Relaxed structures: Ni3Au3Te8

In Ni3Au3Te8, one Au atom in 6 (4-fold site) was replaced by Fe, Ga or As. All runs used one cell of 28 atoms, in which the atoms and the lattice relaxed.

Fe substituting for Au (4-fold site) in Ni3Au3Te8 (R-3m), 1 in 6, spin-polarized, relaxed in r2SCAN (doubtful):
28
Lattice="-3.906 6.7654 0 3.906 6.7654 0 -3.906 2.2551 -13.1968" pbc="T T T"
Au -3.906 6.765 -12.481
Te -3.906 4.301 -11.301
Te -6.04 7.998 -11.301
Te -1.772 7.998 -11.301
Te -3.906 11.276 -11.263
Ni -1.958 3.38 -9.875
Ni 0 6.771 -9.875
Ni -1.948 10.145 -9.875
Te -1.79 5.544 -8.479
Te -3.906 9.209 -8.479
Te -2.116 12.309 -8.479
Te 0 9.02 -8.344
Au -3.906 6.765 -7.333
Au -3.906 11.276 -6.605
Fe 0 9.02 -5.79
Te -1.865 3.434 -4.806
Te 0 6.664 -4.806
Te -2.041 10.199 -4.806
Te -3.906 6.765 -4.658
Ni -1.96 5.642 -3.328
Ni -3.906 9.013 -3.328
Ni -1.946 12.407 -3.328
Te 0 4.51 -1.984
Te -2.121 7.796 -1.865
Te 2.121 7.796 -1.865
Te 0 11.469 -1.865
Au 0 9.021 -0.733
Au -3.906 6.765 -0.005

Fe substituting for Au (4-fold site) in Ni3Au3Te8 (R-3m), 1 in 6, spin-polarized, relaxed in PBEsol:
28
Lattice="-3.8431 6.6564 0 3.8431 6.6564 0 -3.8431 2.2188 -13.0039" pbc="T T T"
Au -3.843 6.656 -12.333
Te -3.843 4.228 -11.12
Te -5.946 7.87 -11.12
Te -1.74 7.87 -11.12
Te -3.843 11.094 -11.043
Ni -1.943 3.316 -9.704
Ni 0 6.681 -9.704
Ni -1.9 9.972 -9.704
Te -1.768 5.458 -8.354
Te -3.843 9.053 -8.354
Te -2.075 12.115 -8.354
Te 0 8.875 -8.185
Au -3.843 6.656 -7.203
Au 0 4.438 -6.491
Fe 0 8.875 -5.692
Te -1.869 3.359 -4.743
Te 0 6.595 -4.743
Te -1.974 10.015 -4.743
Te -3.843 6.656 -4.571
Ni -1.923 5.548 -3.305
Ni -3.843 8.873 -3.305
Ni -1.92 12.204 -3.305
Te 0 4.438 -2.012
Te -2.081 7.674 -1.882
Te 2.081 7.674 -1.882
Te 0 11.278 -1.882
Au 0 8.875 -0.676
Au -3.843 6.656 -0.023

Ga substituting for Au (4-fold site) in Ni3Au3Te8 (R-3m), 1 in 6, relaxed in r2SCAN:
28
Lattice="-3.9235 6.7957 0 3.9235 6.7957 0 -3.9235 2.2652 -13.2294" pbc="T T T"
Au -3.923 2.265 -13.227
Au -3.923 6.796 -12.52
Te -3.923 4.333 -11.349
Te -6.056 8.027 -11.349
Te -1.791 8.027 -11.349
Te -3.923 11.326 -11.263
Ni -5.884 10.194 -9.929
Ni -1.963 10.194 -9.929
Ni -3.923 13.59 -9.929
Te -1.802 5.571 -8.519
Te 0 9.061 -8.537
Te -3.923 9.246 -8.519
Te -2.122 12.366 -8.519
Au -3.923 6.796 -7.32
Au -3.923 11.326 -6.667
Ga 0 9.061 -5.813
Te -1.801 3.49 -4.751
Te 0 6.61 -4.751
Te -2.122 10.286 -4.751
Te -3.923 6.796 -4.637
Ni -1.983 5.675 -3.293
Ni -3.923 9.037 -3.293
Ni -1.941 12.471 -3.293
Te 0 4.53 -1.97
Te -2.135 7.828 -1.876
Te 2.135 7.828 -1.876
Te 0 11.527 -1.876
Au 0 9.061 -0.719

Ga substituting for Au (4-fold site) in Ni3Au3Te8 (R-3m), 1 in 6, relaxed in PBEsol:
28
Lattice="-3.8727 6.7077 0 3.8727 6.7077 0 -3.8727 2.2359 -13.1607" pbc="T T T"
Au -3.873 2.236 -13.157
Au -3.873 6.708 -12.467
Te -3.873 4.279 -11.283
Te -5.976 7.922 -11.283
Te -1.769 7.922 -11.283
Te -3.873 11.18 -11.2
Ni -5.806 10.063 -9.88
Ni -1.939 10.063 -9.88
Ni -3.873 13.412 -9.88
Te -1.772 5.495 -8.475
Te 0 8.944 -8.541
Te -3.873 9.133 -8.475
Te -2.1 12.203 -8.475
Au -3.873 6.708 -7.276
Au -3.873 11.18 -6.608
Ga 0 8.944 -5.827
Te -1.772 3.449 -4.7
Te 0 6.517 -4.7
Te -2.101 10.157 -4.7
Te -3.873 6.708 -4.609
Ni -1.951 5.598 -3.278
Ni -3.873 8.927 -3.278
Ni -1.922 12.306 -3.278
Te 0 4.472 -1.964
Te -2.11 7.726 -1.877
Te 2.11 7.726 -1.877
Te 0 11.38 -1.877
Au 0 8.944 -0.706

As substituting for Au (4-fold site) in Ni3Au3Te8 (R-3m), 1 in 6, relaxed in r2SCAN:
28
Lattice="-3.9236 6.7958 0 3.9236 6.7958 0 -3.9236 2.2653 -13.314" pbc="T T T"
Au 0 9.061 -13.296
Au -3.924 6.796 -12.618
Te -3.924 4.343 -11.433
Te -6.048 8.022 -11.433
Te -1.799 8.022 -11.433
Te -3.924 11.326 -11.346
Ni -5.874 10.2 -10.022
Ni -1.973 10.2 -10.022
Ni -3.924 13.578 -10.022
Te 0 9.061 -8.738
Te -1.808 5.574 -8.586
Te -3.924 9.239 -8.586
Te -2.115 12.37 -8.586
Au -3.924 6.796 -7.344
Au -3.924 11.326 -6.712
As 0 9.061 -5.89
Te -1.769 3.509 -4.731
Te 0 6.573 -4.731
Te -3.924 6.796 -4.662
Te -2.155 10.305 -4.731
Ni -1.989 5.679 -3.285
Ni -3.924 9.03 -3.285
Ni -1.935 12.475 -3.285
Te 0 4.531 -2
Te -2.133 7.83 -1.854
Te 2.133 7.83 -1.854
Te 0 11.524 -1.854
Au 0 9.061 -0.714

As substituting for Au (4-fold site) in Ni3Au3Te8 (R-3m), 1 in 6, relaxed in PBEsol:
28
Lattice="-3.8772 6.7156 0 3.8772 6.7156 0 -3.8772 2.2385 -13.2053" pbc="T T T"
Au 0 8.954 -13.183
Au -3.877 6.716 -12.518
Te -3.877 4.292 -11.324
Te -5.976 7.927 -11.324
Te -1.779 7.927 -11.324
Te -3.877 11.193 -11.25
Ni -5.802 10.081 -9.936
Ni -1.953 10.081 -9.936
Ni -3.877 13.415 -9.936
Te 0 8.954 -8.671
Te -1.78 5.504 -8.517
Te -3.877 9.138 -8.517
Te -2.098 12.22 -8.517
Au -3.877 6.716 -7.292
Au -3.877 11.193 -6.643
As 0 8.954 -5.887
Te -1.743 3.471 -4.681
Te 0 6.49 -4.681
Te -2.134 10.186 -4.681
Te -3.877 6.716 -4.62
Ni -1.963 5.61 -3.264
Ni -3.877 8.926 -3.264
Ni -1.914 12.326 -3.264
Te 0 4.477 -1.987
Te -2.111 7.735 -1.851
Te 2.111 7.735 -1.851
Te 0 11.392 -1.851
Au 0 8.954 -0.708
